Relaxed structures: Co3Ni8

The amount of Zn in Co3Ni8 was varied, by putting it in place of one Co atom (next to 4 Co and 8 Ni) in cells of 33 and 22 atoms. In each cell the atoms and the lattice relaxed.

Co3Ni8 (C2/m), spin-polarized, relaxed in r2SCAN:
{"group": "C2/m", "cell": {"a": 7.869, "b": 3.467, "c": 8.799, "beta": 104.33}, "sites": [["Co", "2a", 0, 0, 0], ["Co", "4i", 0.0428, 0.5, 0.8187], ["Ni", "4i", 0.0874, 0, 0.6361], ["Ni", "4i", 0.1379, 0.5, 0.4536], ["Ni", "4i", 0.1833, 0, 0.2708], ["Ni", "4i", 0.2283, 0.5, 0.0905]]}

Zn substituting for Co (next to 4 Co and 8 Ni) in Co3Ni8 (C2/m), 11.1% Zn, spin-polarized, relaxed in r2SCAN:
{"group": "C2/m", "cell": {"a": 7.854, "b": 10.432, "c": 8.848, "beta": 104.65}, "sites": [["Co", "4g", 0, 0.3331, 0], ["Co", "4i", 0.0449, 0.5, 0.8197], ["Co", "8j", 0.045, 0.171, 0.8136], ["Ni", "4i", 0.0882, 0, 0.6361], ["Ni", "4i", 0.137, 0.5, 0.4534], ["Ni", "4i", 0.1823, 0, 0.2735], ["Ni", "4i", 0.2272, 0.5, 0.0927], ["Ni", "8j", 0.0885, 0.3339, 0.636], ["Ni", "8j", 0.1379, 0.1666, 0.4544], ["Ni", "8j", 0.1826, 0.3333, 0.2712], ["Ni", "8j", 0.2278, 0.1682, 0.0911], ["Zn", "2a", 0, 0, 0]]}

Zn substituting for Co (next to 4 Co and 8 Ni) in Co3Ni8 (C2/m), 11.1% Zn, spin-polarized, relaxed in PBEsol:
{"group": "C2/m", "cell": {"a": 7.787, "b": 10.385, "c": 8.831, "beta": 104.97}, "sites": [["Co", "4g", 0, 0.3326, 0], ["Co", "4i", 0.0452, 0.5, 0.8188], ["Co", "8j", 0.0449, 0.1702, 0.8138], ["Ni", "4i", 0.0892, 0, 0.6363], ["Ni", "4i", 0.1364, 0.5, 0.453], ["Ni", "4i", 0.182, 0, 0.2729], ["Ni", "4i", 0.2252, 0.5, 0.0917], ["Ni", "8j", 0.0896, 0.3336, 0.6361], ["Ni", "8j", 0.1373, 0.1666, 0.4542], ["Ni", "8j", 0.1812, 0.3334, 0.2703], ["Ni", "8j", 0.2284, 0.1682, 0.0907], ["Zn", "2a", 0, 0, 0]]}

Zn substituting for Co (next to 4 Co and 8 Ni) in Co3Ni8 (C2/m), 16.7% Zn, spin-polarized, relaxed in r2SCAN:
{"group": "P-1", "cell": {"a": 4.295, "b": 6.532, "c": 8.903, "alpha": 74.4, "beta": 84.78, "gamma": 77.01}, "sites": [["Co", "1e", 0.5, 0.5, 0], ["Co", "2i", 0.0955, 0.6277, 0.1861], ["Co", "2i", 0.4209, 0.8601, 0.8139], ["Ni", "2i", 0.041, 0.3206, 0.0912], ["Ni", "2i", 0.1353, 0.9545, 0.2727], ["Ni", "2i", 0.1843, 0.2729, 0.3653], ["Ni", "2i", 0.2297, 0.5917, 0.4542], ["Ni", "2i", 0.2712, 0.9088, 0.5454], ["Ni", "2i", 0.3147, 0.2259, 0.637], ["Ni", "2i", 0.3618, 0.5452, 0.7277], ["Ni", "2i", 0.4523, 0.1854, 0.9073], ["Zn", "1a", 0, 0, 0]]}

Zn substituting for Co (next to 4 Co and 8 Ni) in Co3Ni8 (C2/m), 16.7% Zn, spin-polarized, relaxed in PBEsol:
{"group": "P-1", "cell": {"a": 4.262, "b": 6.496, "c": 8.862, "alpha": 74.65, "beta": 85.12, "gamma": 77.17}, "sites": [["Co", "1e", 0.5, 0.5, 0], ["Co", "2i", 0.0955, 0.6286, 0.1861], ["Co", "2i", 0.419, 0.8605, 0.8143], ["Ni", "2i", 0.0429, 0.3213, 0.0909], ["Ni", "2i", 0.1353, 0.9544, 0.2725], ["Ni", "2i", 0.1829, 0.2729, 0.3648], ["Ni", "2i", 0.2291, 0.5916, 0.4541], ["Ni", "2i", 0.2721, 0.9086, 0.546], ["Ni", "2i", 0.3158, 0.2265, 0.6369], ["Ni", "2i", 0.3631, 0.545, 0.7291], ["Ni", "2i", 0.4527, 0.1852, 0.9077], ["Zn", "1a", 0, 0, 0]]}
